Relaxed structures: GaAl2As3

In GaAl2As3, every Al atom was replaced by B or In. Each began in the structure of GaAl2As3, and the atoms and the lattice relaxed within its symmetry.

GaAl2As3 (P3m1), relaxed in PBEsol+D3(BJ) (GPAW):
{"group": "P3m1", "cell": {"a": 3.986, "c": 19.505}, "sites": [["Al", "1a", 0, 0, 0.0002], ["Al", "1b", "1/3", "2/3", 0.1667], ["Al", "1b", "1/3", "2/3", 0.667], ["Al", "1c", "2/3", "1/3", 0.3335], ["As", "1a", 0, 0, 0.3746], ["As", "1a", 0, 0, 0.8753], ["As", "1b", "1/3", "2/3", 0.0416], ["As", "1b", "1/3", "2/3", 0.542], ["As", "1c", "2/3", "1/3", 0.2083], ["As", "1c", "2/3", "1/3", 0.7079], ["Ga", "1a", 0, 0, 0.4998], ["Ga", "1c", "2/3", "1/3", 0.8332]]}

GaAl2As3 (P3m1), relaxed in LDA (SIESTA):
{"group": "P3m1", "cell": {"a": 3.993, "c": 19.541}, "sites": [["Al", "1a", 0, 0, 0], ["Al", "1b", "1/3", "2/3", 0.1667], ["Al", "1b", "1/3", "2/3", 0.667], ["Al", "1c", "2/3", "1/3", 0.3337], ["As", "1a", 0, 0, 0.3748], ["As", "1a", 0, 0, 0.8751], ["As", "1b", "1/3", "2/3", 0.0415], ["As", "1b", "1/3", "2/3", 0.542], ["As", "1c", "2/3", "1/3", 0.2084], ["As", "1c", "2/3", "1/3", 0.708], ["Ga", "1a", 0, 0, 0.4999], ["Ga", "1c", "2/3", "1/3", 0.833]]}

GaB2As3 (P3m1), relaxed in PBEsol (VASP):
{"group": "P3m1", "cell": {"a": 3.572, "c": 17.831}, "sites": [["As", "1a", 0, 0, 0.3549], ["As", "1a", 0, 0, 0.8976], ["As", "1b", "1/3", "2/3", 0.0497], ["As", "1b", "1/3", "2/3", 0.5501], ["As", "1c", "2/3", "1/3", 0.2023], ["As", "1c", "2/3", "1/3", 0.7023], ["B", "1a", 0, 0, 0.0134], ["B", "1b", "1/3", "2/3", 0.1659], ["B", "1b", "1/3", "2/3", 0.6659], ["B", "1c", "2/3", "1/3", 0.3185], ["Ga", "1a", 0, 0, 0.491], ["Ga", "1c", "2/3", "1/3", 0.8385]]}

GaB2As3 (P3m1), relaxed in PBEsol+D3(BJ) (GPAW):
{"group": "P3m1", "cell": {"a": 3.538, "c": 17.792}, "sites": [["As", "1a", 0, 0, 0.3534], ["As", "1a", 0, 0, 0.8996], ["As", "1b", "1/3", "2/3", 0.0506], ["As", "1b", "1/3", "2/3", 0.5509], ["As", "1c", "2/3", "1/3", 0.2021], ["As", "1c", "2/3", "1/3", 0.7018], ["B", "1a", 0, 0, 0.0147], ["B", "1b", "1/3", "2/3", 0.1662], ["B", "1b", "1/3", "2/3", 0.6659], ["B", "1c", "2/3", "1/3", 0.3178], ["Ga", "1a", 0, 0, 0.4893], ["Ga", "1c", "2/3", "1/3", 0.8377]]}

GaB2As3 (P3m1), relaxed in r2SCAN (GPAW):
{"group": "P3m1", "cell": {"a": 3.589, "c": 17.881}, "sites": [["As", "1a", 0, 0, 0.3551], ["As", "1a", 0, 0, 0.8974], ["As", "1b", "1/3", "2/3", 0.0497], ["As", "1b", "1/3", "2/3", 0.5501], ["As", "1c", "2/3", "1/3", 0.2024], ["As", "1c", "2/3", "1/3", 0.7024], ["B", "1a", 0, 0, 0.013], ["B", "1b", "1/3", "2/3", 0.1656], ["B", "1b", "1/3", "2/3", 0.6657], ["B", "1c", "2/3", "1/3", 0.3183], ["Ga", "1a", 0, 0, 0.4914], ["Ga", "1c", "2/3", "1/3", 0.8388]]}

GaB2As3 (P3m1), relaxed in LDA (SIESTA):
{"group": "P3m1", "cell": {"a": 3.564, "c": 17.768}, "sites": [["As", "1a", 0, 0, 0.3554], ["As", "1a", 0, 0, 0.8971], ["As", "1b", "1/3", "2/3", 0.0494], ["As", "1b", "1/3", "2/3", 0.55], ["As", "1c", "2/3", "1/3", 0.2024], ["As", "1c", "2/3", "1/3", 0.7024], ["B", "1a", 0, 0, 0.0129], ["B", "1b", "1/3", "2/3", 0.1658], ["B", "1b", "1/3", "2/3", 0.6659], ["B", "1c", "2/3", "1/3", 0.319], ["Ga", "1a", 0, 0, 0.4913], ["Ga", "1c", "2/3", "1/3", 0.8384]]}

GaIn2As3 (P3m1), relaxed in PBEsol (VASP):
{"group": "P3m1", "cell": {"a": 4.21, "c": 20.658}, "sites": [["As", "1a", 0, 0, 0.3844], ["As", "1a", 0, 0, 0.8657], ["As", "1b", "1/3", "2/3", 0.0392], ["As", "1b", "1/3", "2/3", 0.5386], ["As", "1c", "2/3", "1/3", 0.2119], ["As", "1c", "2/3", "1/3", 0.7117], ["Ga", "1a", 0, 0, 0.5032], ["Ga", "1c", "2/3", "1/3", 0.8303], ["In", "1a", 0, 0, 0.9933], ["In", "1b", "1/3", "2/3", 0.1663], ["In", "1b", "1/3", "2/3", 0.6662], ["In", "1c", "2/3", "1/3", 0.3391]]}

GaIn2As3 (P3m1), relaxed in PBEsol+D3(BJ) (GPAW):
{"group": "P3m1", "cell": {"a": 4.169, "c": 20.456}, "sites": [["As", "1a", 0, 0, 0.3839], ["As", "1a", 0, 0, 0.8661], ["As", "1b", "1/3", "2/3", 0.0394], ["As", "1b", "1/3", "2/3", 0.5387], ["As", "1c", "2/3", "1/3", 0.2118], ["As", "1c", "2/3", "1/3", 0.7115], ["Ga", "1a", 0, 0, 0.5033], ["Ga", "1c", "2/3", "1/3", 0.8307], ["In", "1a", 0, 0, 0.9935], ["In", "1b", "1/3", "2/3", 0.1662], ["In", "1b", "1/3", "2/3", 0.6661], ["In", "1c", "2/3", "1/3", 0.3387]]}
